Relaxed structures: SnS2

The amount of Cl in SnS2 was varied, by putting it in place of one S atom (site 2 of 2) in cells of 24 and 6 atoms. In each cell the atoms and the lattice relaxed.

Cl substituting for S (site 2 of 2) in SnS2 (P63mc), 6.25% Cl, relaxed in PBE+D3(BJ) (VASP):
{"group": "P3m1", "cell": {"a": 7.372, "c": 11.631}, "sites": [["Cl", "1a", 0, 0, 0.9897], ["S", "1a", 0, 0, 0.4982], ["S", "1b", "1/3", "2/3", 0.7523], ["S", "1c", "2/3", "1/3", 0.262], ["S", "3d", 0.001, 0.5005, 0.498], ["S", "3d", 0.1656, 0.3313, 0.2494], ["S", "3d", 0.3343, 0.1671, 0.7513], ["S", "3d", 0.5019, 0.0039, 0.9966], ["Sn", "1b", "1/3", "2/3", 0.1201], ["Sn", "1c", "2/3", "1/3", 0.6241], ["Sn", "3d", 0.1666, 0.3331, 0.6252], ["Sn", "3d", 0.3463, 0.1732, 0.1308]]}

Cl substituting for S (site 2 of 2) in SnS2 (P63mc), 25% Cl, relaxed in PBE+D3(BJ) (VASP):
6
Lattice="3.7208 0 0 -1.8604 3.2223 0 0 0 11.9844" pbc="T T T"
Sn 1.86 1.074 1.673
S 0 2.148 3.117
S 0 0 5.984
Sn 0 2.148 7.451
S 1.86 1.074 8.906
Cl 0 0 11.818
